Relaxed structures: SrCd3F8

Hydrostatic pressure was applied to SrCd3F8. The atoms and the lattice relaxed at each pressure.

SrCd3F8 (Pm-3m), relaxed in PBE (Quantum ESPRESSO):
{"group": "Pm-3m", "cell": {"a": 5.581}, "sites": [["Cd", "3c", 0, 0.5, 0.5], ["F", "8g", 0.256, 0.256, 0.256], ["Sr", "1a", 0, 0, 0]]}

SrCd3F8 (Pm-3m), relaxed in r2SCAN (GPAW):
{"group": "Pm-3m", "cell": {"a": 5.487}, "sites": [["Cd", "3c", 0, 0.5, 0.5], ["F", "8g", 0.2573, 0.2573, 0.2573], ["Sr", "1a", 0, 0, 0]]}

SrCd3F8 (Pm-3m), relaxed in PW91 (SIESTA):
{"group": "Pm-3m", "cell": {"a": 5.569}, "sites": [["Cd", "3c", 0, 0.5, 0.5], ["F", "8g", 0.2563, 0.2563, 0.2563], ["Sr", "1a", 0, 0, 0]]}

SrCd3F8 (Pm-3m), at 2 GPa, relaxed in PBEsol (VASP):
{"group": "Pm-3m", "cell": {"a": 5.455}, "sites": [["Cd", "3c", 0, 0.5, 0.5], ["F", "8g", 0.2567, 0.2567, 0.2567], ["Sr", "1a", 0, 0, 0]]}

SrCd3F8 (Pm-3m), at 2 GPa, relaxed in PW91 (SIESTA):
{"group": "Pm-3m", "cell": {"a": 5.533}, "sites": [["Cd", "3c", 0, 0.5, 0.5], ["F", "8g", 0.2563, 0.2563, 0.2563], ["Sr", "1a", 0, 0, 0]]}

SrCd3F8 (Pm-3m), at 4 GPa, relaxed in PBEsol (VASP):
{"group": "Pm-3m", "cell": {"a": 5.422}, "sites": [["Cd", "3c", 0, 0.5, 0.5], ["F", "8g", 0.2567, 0.2567, 0.2567], ["Sr", "1a", 0, 0, 0]]}

SrCd3F8 (Pm-3m), at 4 GPa, relaxed in PW91 (SIESTA):
{"group": "Pm-3m", "cell": {"a": 5.497}, "sites": [["Cd", "3c", 0, 0.5, 0.5], ["F", "8g", 0.2564, 0.2564, 0.2564], ["Sr", "1a", 0, 0, 0]]}

SrCd3F8 (Pm-3m), at 6 GPa, relaxed in PBEsol (VASP):
{"group": "Pm-3m", "cell": {"a": 5.393}, "sites": [["Cd", "3c", 0, 0.5, 0.5], ["F", "8g", 0.2567, 0.2567, 0.2567], ["Sr", "1a", 0, 0, 0]]}

SrCd3F8 (Pm-3m), at 6 GPa, relaxed in PW91 (SIESTA):
{"group": "Pm-3m", "cell": {"a": 5.467}, "sites": [["Cd", "3c", 0, 0.5, 0.5], ["F", "8g", 0.2564, 0.2564, 0.2564], ["Sr", "1a", 0, 0, 0]]}

SrCd3F8 (Pm-3m), at 8 GPa, relaxed in PBEsol (VASP):
{"group": "Pm-3m", "cell": {"a": 5.366}, "sites": [["Cd", "3c", 0, 0.5, 0.5], ["F", "8g", 0.2567, 0.2567, 0.2567], ["Sr", "1a", 0, 0, 0]]}

SrCd3F8 (Pm-3m), at 8 GPa, relaxed in PBE (Quantum ESPRESSO):
{"group": "Pm-3m", "cell": {"a": 5.438}, "sites": [["Cd", "3c", 0, 0.5, 0.5], ["F", "8g", 0.2561, 0.2561, 0.2561], ["Sr", "1a", 0, 0, 0]]}

SrCd3F8 (Pm-3m), at 8 GPa, relaxed in r2SCAN (GPAW):
{"group": "Pm-3m", "cell": {"a": 5.367}, "sites": [["Cd", "3c", 0, 0.5, 0.5], ["F", "8g", 0.2574, 0.2574, 0.2574], ["Sr", "1a", 0, 0, 0]]}

SrCd3F8 (Pm-3m), at 8 GPa, relaxed in PW91 (SIESTA):
{"group": "Pm-3m", "cell": {"a": 5.435}, "sites": [["Cd", "3c", 0, 0.5, 0.5], ["F", "8g", 0.2564, 0.2564, 0.2564], ["Sr", "1a", 0, 0, 0]]}
